Relaxed structures: Fe3CoPt3Ni5

Shear strain was applied to Fe3CoPt3Ni5 between [001] and [100]. The strain is the decrease of the right angle between them, in hundredths of a radian. Indices refer to the conventional cell of the ordered crystal (Pmmm). On the tetragonal axes of the simpler crystal in which Co and Pt aren't told apart, [001] is of the type <001> and [100] is of the type <100>. Only the atoms relaxed in the strained cells.

Fe3CoPt3Ni5 (Pmmm), +0.75% shear strain between [001] and [100], spin-polarized, relaxed in PBEsol:
{"group": "P2/m", "cell": {"a": 3.635, "b": 3.654, "c": 10.793, "beta": 90.43}, "sites": [["Co", "1b", 0, 0.5, 0], ["Fe", "1c", 0, 0, 0.5], ["Fe", "2m", 0.0002, 0, 0.1783], ["Ni", "1h", 0.5, 0.5, 0.5], ["Ni", "2m", 0.4993, 0, 0.3469], ["Ni", "2n", 0, 0.5, 0.3475], ["Pt", "1d", 0.5, 0, 0], ["Pt", "2n", 0.4996, 0.5, 0.1805]]}

Fe3CoPt3Ni5 (Pmmm), +1.5% shear strain between [001] and [100], spin-polarized, relaxed in PBEsol:
{"group": "P2/m", "cell": {"a": 3.635, "b": 3.654, "c": 10.794, "beta": 90.86}, "sites": [["Co", "1b", 0, 0.5, 0], ["Fe", "1c", 0, 0, 0.5], ["Fe", "2m", 0.0003, 0, 0.1783], ["Ni", "1h", 0.5, 0.5, 0.5], ["Ni", "2m", 0.4986, 0, 0.3469], ["Ni", "2n", 0, 0.5, 0.3475], ["Pt", "1d", 0.5, 0, 0], ["Pt", "2n", 0.4991, 0.5, 0.1805]]}

Fe3CoPt3Ni5 (Pmmm), +2.25% shear strain between [001] and [100], spin-polarized, relaxed in PBEsol:
{"group": "P2/m", "cell": {"a": 3.636, "b": 3.654, "c": 10.794, "beta": 91.29}, "sites": [["Co", "1b", 0, 0.5, 0], ["Fe", "1c", 0, 0, 0.5], ["Fe", "2m", 0.0005, 0, 0.1783], ["Ni", "1h", 0.5, 0.5, 0.5], ["Ni", "2m", 0.4979, 0, 0.3469], ["Ni", "2n", 0, 0.5, 0.3475], ["Pt", "1d", 0.5, 0, 0], ["Pt", "2n", 0.4987, 0.5, 0.1805]]}
